Relaxed structures: MgInBr3

Films of MgInBr3 with (010) faces were cut to different thicknesses. Each has the bulk's composition, and bare surfaces. The in-plane lattice was held at the bulk's, and all atoms relaxed.

MgInBr3 (Pnma), relaxed in HSE06:
{"group": "Pnma", "cell": {"a": 9.777, "b": 3.971, "c": 15.725}, "sites": [["Br", "4c", 0.0213, 0.25, 0.0977], ["Br", "4c", 0.1803, 0.25, 0.5011], ["Br", "4c", 0.2362, 0.75, 0.2952], ["In", "4c", 0.0027, 0.75, 0.6724], ["Mg", "4c", 0.1568, 0.25, 0.9476]]}

MgInBr3 (Pnma), relaxed in PBEsol:
{"group": "Pnma", "cell": {"a": 9.391, "b": 3.913, "c": 15.118}, "sites": [["Br", "4c", 0.0229, 0.25, 0.1022], ["Br", "4c", 0.1709, 0.25, 0.5032], ["Br", "4c", 0.2262, 0.75, 0.2879], ["In", "4c", 0.0304, 0.75, 0.6759], ["Mg", "4c", 0.1619, 0.25, 0.9452]]}

The (010) surface of MgInBr3 (Pnma), 3.9 Å film, relaxed in HSE06:
20
Lattice="15.7261 0 0 0 9.7898 0 0 0 14.9567" pbc="T T F"
Br 0.818 0.622 5.908
Br 7.045 5.517 5.908
Br 8.269 1.418 6.054
Br 15.32 6.313 6.054
In 2.29 4.613 6.692
In 5.573 9.508 6.692
Br 12.847 2.441 7.04
Br 10.743 7.336 7.04
Mg 7.186 3.347 7.217
Mg 0.677 8.242 7.217
Mg 15.049 1.548 7.74
Mg 8.541 6.442 7.74
Br 4.984 2.454 7.916
Br 2.88 7.349 7.916
In 10.153 0.282 8.265
In 13.436 5.177 8.265
Br 0.406 3.477 8.903
Br 7.457 8.372 8.903
Br 8.681 4.273 9.049
Br 14.908 9.168 9.049

The (010) surface of MgInBr3 (Pnma), 3.9 Å film, relaxed in PBEsol:
20
Lattice="15.1171 0 0 0 9.3916 0 0 0 14.9567" pbc="T T F"
Br 0.868 0.681 5.951
Br 7.99 1.291 5.99
Br 6.69 5.377 5.951
Br 14.686 5.987 5.99
In 2.226 4.229 6.679
In 5.332 8.925 6.679
Br 12.23 2.439 7.059
Br 10.446 7.135 7.059
Mg 6.865 3.168 7.189
Mg 0.694 7.864 7.189
Mg 14.423 1.528 7.768
Mg 8.252 6.224 7.768
Br 4.671 2.257 7.898
Br 2.888 6.952 7.898
In 9.785 0.467 8.277
In 12.891 5.162 8.277
Br 0.431 3.404 8.967
Br 8.427 4.014 9.006
Br 7.127 8.1 8.967
Br 14.249 8.71 9.006

The (010) surface of MgInBr3 (Pnma), 3.9 Å film, relaxed in r2SCAN:
20
Lattice="15.4963 0 0 0 9.64 0 0 0 14.9567" pbc="T T F"
Br 0.876 0.606 5.929
Br 6.872 5.426 5.929
Br 8.229 1.359 6.073
Br 15.015 6.179 6.073
In 2.258 4.49 6.618
In 5.49 9.31 6.618
Br 12.66 2.499 7.009
Br 10.584 7.319 7.009
Mg 7.095 3.262 7.238
Mg 0.653 8.082 7.238
Mg 14.843 1.558 7.719
Mg 8.402 6.378 7.719
Br 4.912 2.321 7.948
Br 2.836 7.141 7.948
In 10.006 0.33 8.339
In 13.238 5.15 8.339
Br 0.481 3.461 8.884
Br 7.267 8.281 8.884
Br 8.625 4.214 9.028
Br 14.62 9.034 9.028

The (010) surface of MgInBr3 (Pnma), 5.9 Å film, relaxed in HSE06:
30
Lattice="15.7261 0 0 0 9.7898 0 0 0 16.9135" pbc="T T F"
Br 15.093 3.031 5.095
Br 8.496 7.925 5.095
In 6.101 0.359 5.736
In 1.762 5.254 5.736
Br 6.019 4.549 6.438
Br 1.844 9.444 6.438
Br 8.534 1.836 6.624
Br 15.056 6.731 6.624
Mg 0.216 1.474 6.726
Mg 7.647 6.369 6.726
Br 14.38 0.355 8.457
Br 5.111 1.505 8.457
Br 1.269 3.073 8.457
Mg 7.084 3.121 8.457
In 13.905 4.684 8.457
Br 9.209 5.25 8.457
Br 2.752 6.4 8.457
Mg 0.779 8.016 8.457
Br 6.594 7.968 8.457
In 9.684 9.579 8.457
Mg 0.216 1.474 10.188
Mg 7.647 6.369 10.188
Br 8.534 1.836 10.29
Br 15.056 6.731 10.29
Br 6.019 4.549 10.475
Br 1.844 9.444 10.475
In 6.101 0.359 11.178
In 1.762 5.254 11.178
Br 15.093 3.031 11.819
Br 8.496 7.925 11.819

The (010) surface of MgInBr3 (Pnma), 5.9 Å film, relaxed in PBEsol:
30
Lattice="15.1171 0 0 0 9.3916 0 0 0 16.9135" pbc="T T F"
Br 14.156 2.998 5.173
Br 8.52 7.694 5.173
In 6.048 0.324 5.81
In 1.51 5.02 5.81
Br 5.882 4.371 6.433
Br 1.676 9.067 6.433
Br 8.444 1.763 6.641
Br 14.231 6.459 6.641
Mg 15.088 1.409 6.72
Mg 7.588 6.105 6.72
Br 13.535 0.303 8.457
Br 4.952 1.432 8.457
Br 1.066 2.987 8.457
Mg 6.968 2.994 8.457
In 13.172 4.356 8.457
Br 9.141 4.999 8.457
Br 2.606 6.127 8.457
Mg 0.59 7.69 8.457
Br 6.492 7.683 8.457
In 9.504 9.052 8.457
Mg 15.088 1.409 10.193
Mg 7.588 6.105 10.193
Br 8.444 1.763 10.273
Br 14.231 6.459 10.273
Br 5.882 4.371 10.48
Br 1.676 9.067 10.48
In 6.048 0.324 11.103
In 1.51 5.02 11.103
Br 14.156 2.998 11.741
Br 8.52 7.694 11.741

The (010) surface of MgInBr3 (Pnma), 5.9 Å film, relaxed in r2SCAN:
30
Lattice="15.4963 0 0 0 9.64 0 0 0 16.9135" pbc="T T F"
Br 14.836 3.005 5.093
Br 8.409 7.825 5.093
In 5.941 0.332 5.765
In 1.807 5.152 5.765
Br 5.87 4.503 6.436
Br 1.879 9.323 6.436
Br 8.37 1.781 6.625
Br 14.874 6.601 6.625
Mg 0.199 1.454 6.717
Mg 7.55 6.274 6.717
Br 14.158 0.314 8.457
Br 4.934 1.488 8.457
Br 1.222 3.078 8.457
Mg 6.933 3.078 8.457
In 13.696 4.588 8.457
Br 9.086 5.134 8.457
Br 2.815 6.308 8.457
Mg 0.815 7.898 8.457
Br 6.526 7.898 8.457
In 9.549 9.408 8.457
Mg 0.199 1.454 10.197
Mg 7.55 6.274 10.197
Br 8.37 1.781 10.289
Br 14.874 6.601 10.289
Br 5.87 4.503 10.477
Br 1.879 9.323 10.477
In 5.941 0.332 11.149
In 1.807 5.152 11.149
Br 14.836 3.005 11.821
Br 8.409 7.825 11.821

The (010) surface of MgInBr3 (Pnma), 7.8 Å film, relaxed in HSE06:
40
Lattice="15.7261 0 0 0 9.7898 0 0 0 18.8702" pbc="T T F"
Br 13.694 2.684 5.464
Br 9.895 7.579 5.464
Br 1.561 0.197 6.354
Br 7.839 1.622 6.383
Br 6.302 5.092 6.354
Br 0.024 6.516 6.383
In 5.234 0.02 6.674
In 2.629 4.915 6.674
Mg 15.245 1.492 6.922
Mg 8.345 6.387 6.922
In 10.244 0.025 7.501
In 13.345 4.92 7.501
Mg 7.049 3.301 8.197
Mg 0.814 8.196 8.197
Br 4.703 2.261 8.499
Br 9.397 4.673 8.467
Br 3.16 7.156 8.499
Br 14.192 9.568 8.467
Br 0.193 3.211 8.652
Br 7.67 8.106 8.652
Br 8.056 1.684 10.218
Br 15.534 6.579 10.218
Br 1.534 0.222 10.403
Br 12.566 2.634 10.371
Br 6.329 5.116 10.403
Br 11.023 7.529 10.371
Mg 14.912 1.594 10.673
Mg 8.677 6.489 10.673
In 2.381 4.87 11.369
In 5.482 9.765 11.369
Mg 7.382 3.403 11.948
Mg 0.482 8.298 11.948
In 13.098 4.875 12.196
In 10.492 9.77 12.196
Br 15.702 3.273 12.487
Br 9.424 4.698 12.516
Br 7.887 8.168 12.487
Br 14.165 9.593 12.516
Br 5.831 2.211 13.406
Br 2.032 7.106 13.406

The (010) surface of MgInBr3 (Pnma), 7.8 Å film, relaxed in PBEsol:
40
Lattice="15.1171 0 0 0 9.3916 0 0 0 18.8702" pbc="T T F"
Br 12.493 2.529 5.883
Br 10.183 7.225 5.883
Br 1.372 0.278 6.303
Br 6.187 4.973 6.303
Br 7.579 1.481 6.399
Br 15.096 6.177 6.399
In 2.525 4.505 6.782
In 5.034 9.2 6.782
Mg 14.394 1.454 6.982
Mg 8.282 6.149 6.982
In 10.059 0.262 7.756
In 12.616 4.958 7.756
Mg 6.764 3.166 8.174
Mg 0.795 7.862 8.174
Br 4.401 2.154 8.472
Br 3.157 6.85 8.472
Br 0.113 3.156 8.646
Br 9.145 4.396 8.598
Br 7.445 7.852 8.646
Br 13.531 9.092 8.598
Br 7.672 1.54 10.224
Br 15.004 6.236 10.224
Br 1.586 0.299 10.272
Br 5.972 4.995 10.272
Br 11.96 2.541 10.398
Br 10.716 7.237 10.398
Mg 14.322 1.529 10.696
Mg 8.353 6.225 10.696
In 2.501 4.433 11.114
In 5.058 9.129 11.114
Mg 6.836 3.242 11.888
Mg 0.723 7.938 11.888
In 10.083 0.191 12.088
In 12.592 4.887 12.088
Br 0.021 3.214 12.471
Br 7.538 7.91 12.471
Br 8.931 4.418 12.567
Br 13.745 9.114 12.567
Br 4.934 2.166 12.987
Br 2.625 6.862 12.987

The (010) surface of MgInBr3 (Pnma), 7.8 Å film, relaxed in r2SCAN:
40
Lattice="15.4963 0 0 0 9.64 0 0 0 18.8702" pbc="T T F"
Br 13.361 2.699 5.558
Br 9.883 7.519 5.558
Br 1.544 0.229 6.361
Br 7.736 1.584 6.381
Br 6.204 5.049 6.361
Br 0.013 6.404 6.381
In 2.573 4.745 6.691
In 5.175 9.565 6.691
Mg 14.978 1.496 6.932
Mg 8.267 6.316 6.932
In 10.145 0.117 7.592
In 13.1 4.937 7.592
Mg 6.927 3.248 8.2
Mg 0.821 8.068 8.2
Br 4.592 2.165 8.504
Br 9.298 4.599 8.489
Br 3.156 6.985 8.504
Br 13.946 9.419 8.489
Br 0.2 3.202 8.658
Br 7.548 8.022 8.658
Br 7.948 1.618 10.212
Br 15.296 6.438 10.212
Br 1.55 0.221 10.381
Br 12.34 2.655 10.366
Br 6.198 5.041 10.381
Br 10.905 7.475 10.366
Mg 14.675 1.572 10.67
Mg 8.569 6.392 10.67
In 2.396 4.703 11.278
In 5.352 9.523 11.278
Mg 7.23 3.324 11.938
Mg 0.518 8.144 11.938
In 10.321 0.075 12.179
In 12.923 4.895 12.179
Br 15.484 3.236 12.489
Br 9.293 4.591 12.509
Br 7.761 8.056 12.489
Br 13.952 9.411 12.509
Br 5.613 2.121 13.313
Br 2.135 6.941 13.313
